Relaxed structures: TaMo3S8

One point defect at a time was put into TaMo3S8: S vacancy (site 1 of 4); O interstitial. The perfect cell has 24 atoms. Its lattice was held, and the atoms relaxed.

TaMo3S8 (Pmm2), relaxed in r2SCAN+rVV10:
{"group": "Pmm2", "cell": {"a": 3.217, "b": 12.285, "c": 5.577}, "sites": [["Mo", "1a", 0, 0, 0.3351], ["Mo", "1b", 0, 0.5, 0.6665], ["Mo", "1d", 0.5, 0.5, 0.1666], ["S", "2g", 0, 0.1278, 0.6638], ["S", "2g", 0, 0.3747, 0.3333], ["S", "2h", 0.5, 0.1257, 0.1704], ["S", "2h", 0.5, 0.3747, 0.8332], ["Ta", "1c", 0.5, 0, 0.8302]]}

A neutral S vacancy (site 1 of 4) in TaMo3S8 (Pmm2), 24-atom cell, relaxed in r2SCAN+D3(BJ):
23
Lattice="-6.4252 0 0 3.2126 0 5.5692 0 12.2105 0" pbc="T T T"
Ta -4.819 0.011 0.942
Ta -1.606 0.009 0.941
S -1.606 4.571 0.916
S -4.819 7.592 0.933
S -1.606 7.637 0.969
S -3.212 1.58 1.87
S 0 1.58 1.87
Mo -3.223 6.094 1.854
Mo 0.01 6.094 1.854
S -3.214 10.653 1.868
S 0.001 10.653 1.868
Mo -3.212 0.008 3.7
Mo -0.001 0.008 3.7
S -3.226 4.572 3.725
S 0.013 4.572 3.725
S -3.182 7.638 3.697
S -0.031 7.638 3.697
S -1.606 1.554 4.615
S 1.606 1.554 4.616
Mo 1.606 6.112 4.645
S -1.606 10.678 4.619
S 1.606 10.678 4.619
Mo -1.606 6.096 4.657

A neutral S vacancy (site 1 of 4) in TaMo3S8 (Pmm2), 24-atom cell, relaxed in PBE+D3(BJ):
23
Lattice="-6.3812 0 0 3.1906 0 5.5329 0 11.9516 0" pbc="T T T"
Ta -4.786 0.009 0.928
Ta -1.595 0.004 0.928
S -1.595 4.431 0.911
S -4.786 7.482 0.928
S -1.595 7.516 0.966
Mo -3.205 5.965 1.841
Mo 0.014 5.965 1.841
S -3.189 1.591 1.862
S -0.001 1.591 1.862
S -3.193 10.375 1.859
S 0.002 10.375 1.859
Mo -3.19 0.002 3.68
Mo -0.001 0.002 3.68
S -3.204 4.431 3.702
S 0.013 4.431 3.702
S -3.158 7.518 3.672
S -0.033 7.518 3.672
S -1.595 1.569 4.58
S 1.595 1.568 4.583
Mo -1.595 5.968 4.631
Mo 1.595 5.986 4.615
S -1.595 10.396 4.587
S 1.595 10.395 4.586

A neutral S vacancy (site 1 of 4) in TaMo3S8 (Pmm2), 24-atom cell, relaxed in r2SCAN+rVV10:
23
Lattice="-6.4336 0 0 3.2168 0 5.5765 0 12.2848 0" pbc="T T T"
Ta -4.825 0.01 0.944
Ta -1.608 0.009 0.943
S -1.608 4.608 0.917
S -4.825 7.632 0.934
S -1.608 7.677 0.97
S -3.216 1.581 1.873
S 0 1.581 1.873
Mo -3.227 6.132 1.857
Mo 0.01 6.132 1.857
S -3.218 10.725 1.871
S 0.001 10.725 1.871
Mo -3.216 0.007 3.705
Mo -0.001 0.007 3.705
S -3.23 4.608 3.73
S 0.013 4.608 3.73
S -3.186 7.678 3.702
S -0.031 7.678 3.702
S -1.608 1.555 4.621
S 1.608 1.556 4.622
S -1.608 10.75 4.625
S 1.608 10.75 4.625
Mo -1.608 6.135 4.662
Mo 1.608 6.15 4.651

A neutral O interstitial in TaMo3S8 (Pmm2), 24-atom cell, relaxed in r2SCAN+D3(BJ):
25
Lattice="-6.4252 0 0 3.2126 0 5.5692 0 12.2105 0" pbc="T T T"
Ta -4.901 12.088 0.796
Ta -1.524 12.088 0.796
S -4.835 4.714 0.854
S -1.59 4.714 0.854
S -4.814 7.768 0.87
S -1.611 7.768 0.87
S -3.213 1.273 1.808
S 0 1.509 1.779
O -3.213 2.748 1.841
Mo -3.213 6.231 1.795
Mo 0 6.244 1.791
S 0 10.519 1.806
S -3.213 10.611 1.778
S -3.213 7.771 3.644
S 0 7.767 3.647
Mo 0 12.127 3.617
S -3.213 4.72 3.677
S 0 4.697 3.651
Mo -3.213 12.093 3.701
S -1.595 1.483 4.529
S 1.595 1.483 4.529
S -1.58 10.544 4.517
S 1.58 10.544 4.517
Mo -1.608 6.249 4.58
Mo 1.608 6.249 4.58

A neutral O interstitial in TaMo3S8 (Pmm2), 24-atom cell, relaxed in r2SCAN+rVV10:
25
Lattice="-6.4336 0 0 3.2168 0 5.5765 0 12.2848 0" pbc="T T T"
Ta -4.908 12.162 0.799
Ta -1.525 12.162 0.799
S -4.84 4.75 0.855
S -1.593 4.75 0.855
S -4.82 7.81 0.87
S -1.613 7.81 0.87
S -3.217 1.277 1.81
S 0 1.51 1.782
O -3.217 2.755 1.844
Mo -3.217 6.27 1.797
Mo 0 6.283 1.793
S 0 10.589 1.808
S -3.217 10.683 1.78
S -3.217 7.812 3.649
Mo 0 12.2 3.621
S 0 4.735 3.655
S -3.217 4.756 3.679
S 0 7.808 3.651
Mo -3.217 12.167 3.706
S -1.596 1.482 4.536
S 1.596 1.482 4.536
S -1.583 10.615 4.525
S 1.583 10.615 4.525
Mo -1.61 6.288 4.585
Mo 1.61 6.288 4.585
